Relaxed structures: WMoS4

In WMoS4, one Mo atom in 4 was replaced by V or Ta. All runs used one cell of 24 atoms, in which the atoms and the lattice relaxed.

V substituting for Mo in WMoS4 (R3m), 1 in 4, relaxed in PBE+D3(BJ) (GPAW):
{"group": "R3m", "cell": {"a": 6.324, "c": 35.345}, "sites": [["Mo", "9b", 0.1668, 0.3336, 0.3337], ["S", "3a", 0, 0, 0.1226], ["S", "3a", 0, 0, 0.2115], ["S", "3a", 0, 0, 0.6232], ["S", "3a", 0, 0, 0.7109], ["S", "9b", 0.0003, 0.5001, 0.1226], ["S", "9b", 0.0063, 0.5032, 0.6241], ["S", "9b", 0.0064, 0.5032, 0.71], ["S", "9b", 0.1667, 0.3335, 0.5447], ["V", "3a", 0, 0, 0.0003], ["W", "3a", 0, 0, 0.5003], ["W", "9b", 0.1667, 0.3334, 0.8336]]}

Ta substituting for Mo in WMoS4 (R3m), 1 in 4, relaxed in PBE+D3(BJ) (GPAW):
{"group": "R3m", "cell": {"a": 6.363, "c": 35.461}, "sites": [["Mo", "9b", 0.167, 0.3341, 0.3329], ["S", "3a", 0, 0, 0.2895], ["S", "3a", 0, 0, 0.3762], ["S", "3a", 0, 0, 0.7891], ["S", "3a", 0, 0, 0.8771], ["S", "9b", 0.0001, 0.5, 0.789], ["S", "9b", 0.0042, 0.5021, 0.2889], ["S", "9b", 0.0044, 0.5022, 0.377], ["S", "9b", 0.1667, 0.3335, 0.2104], ["Ta", "3a", 0, 0, 0.9997], ["W", "3a", 0, 0, 0.4997], ["W", "9b", 0, 0.5, 0.4998]]}
